Relaxed structures: Nb2AlC

In Nb2AlC, one Al atom in 8 was replaced by Be, W or Re. All runs used one cell of 32 atoms, in which the atoms and the lattice relaxed.

Be substituting for Al in Nb2AlC (P63/mmc), 1 in 8, relaxed in r2SCAN:
{"group": "P-6m2", "cell": {"a": 6.202, "c": 13.873}, "sites": [["Al", "1f", "2/3", "1/3", 0.5], ["Al", "3j", 0.5008, 0.0016, 0], ["Al", "3k", 0.1668, 0.3336, 0.5], ["Be", "1a", 0, 0, 0], ["C", "2h", "1/3", "2/3", 0.247], ["C", "6n", 0.3329, 0.1664, 0.2484], ["Nb", "2g", 0, 0, 0.3384], ["Nb", "2i", "2/3", "1/3", 0.1597], ["Nb", "6n", 0.0007, 0.5004, 0.3383], ["Nb", "6n", 0.1655, 0.3309, 0.1578]]}

Be substituting for Al in Nb2AlC (P63/mmc), 1 in 8, relaxed in PBEsol:
{"group": "P-6m2", "cell": {"a": 6.176, "c": 13.768}, "sites": [["Al", "1f", "2/3", "1/3", 0.5], ["Al", "3j", 0.5008, 0.0016, 0], ["Al", "3k", 0.1668, 0.3336, 0.5], ["Be", "1a", 0, 0, 0], ["C", "2h", "1/3", "2/3", 0.2469], ["C", "6n", 0.3328, 0.1664, 0.2484], ["Nb", "2g", 0, 0, 0.3379], ["Nb", "2i", "2/3", "1/3", 0.1601], ["Nb", "6n", 0.0007, 0.5004, 0.3377], ["Nb", "6n", 0.1654, 0.3309, 0.1582]]}

Be substituting for Al in Nb2AlC (P63/mmc), 1 in 8, relaxed in r2SCAN+SOC:
{"group": "P-6m2", "cell": {"a": 6.202, "c": 13.873}, "sites": [["Al", "1f", "2/3", "1/3", 0.5], ["Al", "3j", 0.5008, 0.0016, 0], ["Al", "3k", 0.1668, 0.3336, 0.5], ["Be", "1a", 0, 0, 0], ["C", "2h", "1/3", "2/3", 0.247], ["C", "6n", 0.3328, 0.1664, 0.2484], ["Nb", "2g", 0, 0, 0.3384], ["Nb", "2i", "2/3", "1/3", 0.1597], ["Nb", "6n", 0.0007, 0.5004, 0.3383], ["Nb", "6n", 0.1655, 0.3309, 0.1578]]}

Be substituting for Al in Nb2AlC (P63/mmc), 1 in 8, relaxed in HSE06:
{"group": "P-6m2", "cell": {"a": 6.177, "c": 13.801}, "sites": [["Al", "1f", "2/3", "1/3", 0.5], ["Al", "3j", 0.5006, 0.0013, 0], ["Al", "3k", 0.1668, 0.3336, 0.5], ["Be", "1a", 0, 0, 0], ["C", "2h", "1/3", "2/3", 0.247], ["C", "6n", 0.3328, 0.1664, 0.2484], ["Nb", "2g", 0, 0, 0.3379], ["Nb", "2i", "2/3", "1/3", 0.1602], ["Nb", "6n", 0.0007, 0.5003, 0.3378], ["Nb", "6n", 0.1655, 0.331, 0.1583]]}

Be substituting for Al in Nb2AlC (P63/mmc), 1 in 8, relaxed in HSE12s:
{"group": "P-6m2", "cell": {"a": 6.168, "c": 13.793}, "sites": [["Al", "1f", "2/3", "1/3", 0.5], ["Al", "3j", 0.5006, 0.0012, 0], ["Al", "3k", 0.1668, 0.3336, 0.5], ["Be", "1a", 0, 0, 0], ["C", "2h", "1/3", "2/3", 0.2471], ["C", "6n", 0.3328, 0.1664, 0.2484], ["Nb", "2g", 0, 0, 0.3377], ["Nb", "2i", "2/3", "1/3", 0.1603], ["Nb", "6n", 0.0007, 0.5003, 0.3377], ["Nb", "6n", 0.1655, 0.331, 0.1585]]}

W substituting for Al in Nb2AlC (P63/mmc), 1 in 8, relaxed in r2SCAN:
{"group": "P-6m2", "cell": {"a": 6.207, "c": 13.992}, "sites": [["Al", "1f", "2/3", "1/3", 0.5], ["Al", "3j", 0.0076, 0.5038, 0], ["Al", "3k", 0.1662, 0.3323, 0.5], ["C", "2h", "1/3", "2/3", 0.2515], ["C", "6n", 0.3355, 0.1678, 0.2505], ["Nb", "2g", 0, 0, 0.3388], ["Nb", "2i", "2/3", "1/3", 0.1619], ["Nb", "6n", 0.1665, 0.3331, 0.1617], ["Nb", "6n", 0.5001, 0.0002, 0.34], ["W", "1a", 0, 0, 0]]}

W substituting for Al in Nb2AlC (P63/mmc), 1 in 8, relaxed in PBEsol:
{"group": "P-6m2", "cell": {"a": 6.179, "c": 13.887}, "sites": [["Al", "1f", "2/3", "1/3", 0.5], ["Al", "3j", 0.0056, 0.5028, 0], ["Al", "3k", 0.1663, 0.3327, 0.5], ["C", "2h", "1/3", "2/3", 0.2512], ["C", "6n", 0.3352, 0.1676, 0.2504], ["Nb", "2g", 0, 0, 0.3383], ["Nb", "2i", "2/3", "1/3", 0.1623], ["Nb", "6n", 0.1664, 0.3328, 0.1621], ["Nb", "6n", 0.5001, 0.0002, 0.3395], ["W", "1a", 0, 0, 0]]}

W substituting for Al in Nb2AlC (P63/mmc), 1 in 8, relaxed in r2SCAN+SOC:
{"group": "P-6m2", "cell": {"a": 6.207, "c": 13.992}, "sites": [["Al", "1f", "2/3", "1/3", 0.5], ["Al", "3j", 0.0074, 0.5037, 0], ["Al", "3k", 0.1661, 0.3322, 0.5], ["C", "2h", "1/3", "2/3", 0.2515], ["C", "6n", 0.3355, 0.1678, 0.2505], ["Nb", "2g", 0, 0, 0.3388], ["Nb", "2i", "2/3", "1/3", 0.1619], ["Nb", "6n", 0.1665, 0.3331, 0.1618], ["Nb", "6n", 0.5001, 0.0003, 0.34], ["W", "1a", 0, 0, 0]]}

W substituting for Al in Nb2AlC (P63/mmc), 1 in 8, relaxed in HSE06:
{"group": "P-6m2", "cell": {"a": 6.186, "c": 13.912}, "sites": [["Al", "1f", "2/3", "1/3", 0.5], ["Al", "3j", 0.0068, 0.5034, 0], ["Al", "3k", 0.1659, 0.3318, 0.5], ["C", "2h", "1/3", "2/3", 0.2516], ["C", "6n", 0.3358, 0.1679, 0.2505], ["Nb", "2g", 0, 0, 0.338], ["Nb", "2i", "2/3", "1/3", 0.1629], ["Nb", "6n", 0.1666, 0.3332, 0.1624], ["Nb", "6n", 0.5001, 0.0002, 0.3396], ["W", "1a", 0, 0, 0]]}

W substituting for Al in Nb2AlC (P63/mmc), 1 in 8, relaxed in HSE12s:
{"group": "P-6m2", "cell": {"a": 6.175, "c": 13.909}, "sites": [["Al", "1f", "2/3", "1/3", 0.5], ["Al", "3j", 0.0069, 0.5035, 0], ["Al", "3k", 0.166, 0.332, 0.5], ["C", "2h", "1/3", "2/3", 0.2516], ["C", "6n", 0.3357, 0.1679, 0.2505], ["Nb", "2g", 0, 0, 0.338], ["Nb", "2i", "2/3", "1/3", 0.163], ["Nb", "6n", 0.1666, 0.3332, 0.1625], ["Nb", "6n", 0.5001, 0.0001, 0.3394], ["W", "1a", 0, 0, 0]]}

Re substituting for Al in Nb2AlC (P63/mmc), 1 in 8, relaxed in r2SCAN:
{"group": "P-6m2", "cell": {"a": 6.208, "c": 13.939}, "sites": [["Al", "1f", "2/3", "1/3", 0.5], ["Al", "3j", 0.0004, 0.5002, 0], ["Al", "3k", 0.1659, 0.3319, 0.5], ["C", "2h", "1/3", "2/3", 0.2493], ["C", "6n", 0.335, 0.1675, 0.2497], ["Nb", "2g", 0, 0, 0.3381], ["Nb", "2i", "2/3", "1/3", 0.1623], ["Nb", "6n", 0.0004, 0.5002, 0.3394], ["Nb", "6n", 0.1659, 0.3319, 0.16], ["Re", "1a", 0, 0, 0]]}

Re substituting for Al in Nb2AlC (P63/mmc), 1 in 8, relaxed in PBEsol:
{"group": "P-6m2", "cell": {"a": 6.18, "c": 13.838}, "sites": [["Al", "1f", "2/3", "1/3", 0.5], ["Al", "3j", 0.0003, 0.5001, 0], ["Al", "3k", 0.1661, 0.3323, 0.5], ["C", "2h", "1/3", "2/3", 0.2492], ["C", "6n", 0.3349, 0.1674, 0.2496], ["Nb", "2g", 0, 0, 0.3375], ["Nb", "2i", "2/3", "1/3", 0.1623], ["Nb", "6n", 0.0003, 0.5002, 0.3388], ["Nb", "6n", 0.1659, 0.3317, 0.1604], ["Re", "1a", 0, 0, 0]]}

Re substituting for Al in Nb2AlC (P63/mmc), 1 in 8, relaxed in r2SCAN+SOC:
{"group": "P-6m2", "cell": {"a": 6.208, "c": 13.942}, "sites": [["Al", "1f", "2/3", "1/3", 0.5], ["Al", "3j", 0.0004, 0.5002, 0], ["Al", "3k", 0.1659, 0.3319, 0.5], ["C", "2h", "1/3", "2/3", 0.2494], ["C", "6n", 0.335, 0.1675, 0.2497], ["Nb", "2g", 0, 0, 0.3381], ["Nb", "2i", "2/3", "1/3", 0.1623], ["Nb", "6n", 0.0003, 0.5002, 0.3395], ["Nb", "6n", 0.166, 0.3319, 0.1601], ["Re", "1a", 0, 0, 0]]}

Re substituting for Al in Nb2AlC (P63/mmc), 1 in 8, relaxed in HSE06:
{"group": "P-6m2", "cell": {"a": 6.187, "c": 13.853}, "sites": [["Al", "1f", "2/3", "1/3", 0.5], ["Al", "3j", 0.5, 0.0001, 0], ["Al", "3k", 0.1655, 0.3309, 0.5], ["C", "2h", "1/3", "2/3", 0.2494], ["C", "6n", 0.3354, 0.1677, 0.2495], ["Nb", "2g", 0, 0, 0.337], ["Nb", "2i", "2/3", "1/3", 0.163], ["Nb", "6n", 0.0004, 0.5002, 0.339], ["Nb", "6n", 0.1661, 0.3321, 0.1606], ["Re", "1a", 0, 0, 0]]}

Re substituting for Al in Nb2AlC (P63/mmc), 1 in 8, relaxed in HSE12s:
{"group": "P-6m2", "cell": {"a": 6.176, "c": 13.847}, "sites": [["Al", "1f", "2/3", "1/3", 0.5], ["Al", "3j", 0.5002, 0.0004, 0], ["Al", "3k", 0.1656, 0.3313, 0.5], ["C", "2h", "1/3", "2/3", 0.2493], ["C", "6n", 0.3352, 0.1676, 0.2495], ["Nb", "2g", 0, 0, 0.337], ["Nb", "2i", "2/3", "1/3", 0.1632], ["Nb", "6n", 0.0005, 0.5002, 0.3388], ["Nb", "6n", 0.166, 0.332, 0.1605], ["Re", "1a", 0, 0, 0]]}
